TiTaSi2 (Pm)

The starting structure is that of TiSi (Pmm2), with 1/2 of the Ti replaced by Ta in one ordered arrangement.

Method
Structure relaxed by r2SCAN in our DFT code. Relaxed separately: PBE (our DFT code) and the machine-learned potential PET-MAD-S 1.6.

Computing times, on virtual CPUs of a shared Intel Xeon (Granite Rapids) server
Method | k-points | One run
r2SCAN (our DFT code) | 7×4×4 | 3.8 min on 2 CPUs
r2SCAN (VASP) | 7×4×4 | not given
PBE (our DFT code) | 7×4×4 | 4 min on 1 CPU
r2SCAN+SOC (our DFT code) | 7×4×4 | 20 min on 6 CPUs
PET-MAD-S 1.6 | n/a | under 1 s on 1 CPU
One run is the wall time to compute the 16-atom cell from scratch, at fixed geometry with those k-points, plus any analysis of its bands, orbitals and charges, which differs between methods.

A machine-learned potential finds that this structure, once disturbed, distorts and gains at least 25 meV per atom. The density of states is a broadened average over interpolated bands, and can be 20% or more from the value at the Fermi level itself. The k-mesh alone can make changes of about 3% in the density of states, so its trend here is hardly resolved.

Properties
Property | r2SCAN | PBE | PET-MAD-S 1.6
Formation energy (eV/atom) | −0.382 | −0.385 | −0.381
Volume per atom (Å³) | 15.10 | 15.34 | 15.27
Density of states within 0.4 eV of E_F (states/eV per atom) | 0.48 | 0.54 | n/a
Highest phonon at Γ (cm⁻¹) | n/a | 393 | 419

It has no band gap in r2SCAN, and the states at the Fermi level are mainly Ti d and Ta d.

Stability
At 0 K, PBE finds it unstable, with imaginary vibration at the zone centre (down to 36i cm⁻¹).

Structure
The crystal is monoclinic (Pm). Its primitive cell in extended XYZ format, in Å:
16
Lattice="4.5259 0 0.0003 0 7.5011 0 0.0006 0 7.1173" pbc="T T T"
Si 2.029 1.857 7.101
Si 2.029 5.644 7.101
Si 4.227 5.643 5.322
Si 4.227 1.858 5.322
Si 2.033 1.849 3.574
Si 2.033 5.652 3.574
Si 4.281 5.652 1.796
Si 4.281 1.849 1.796
Ti 2.053 3.751 5.335
Ti 2.045 0 5.338
Ti 2.055 0 1.778
Ti 4.322 0 3.563
Ta 4.323 3.751 7.114
Ta 4.32 0 7.113
Ta 4.326 3.751 3.563
Ta 2.06 3.751 1.783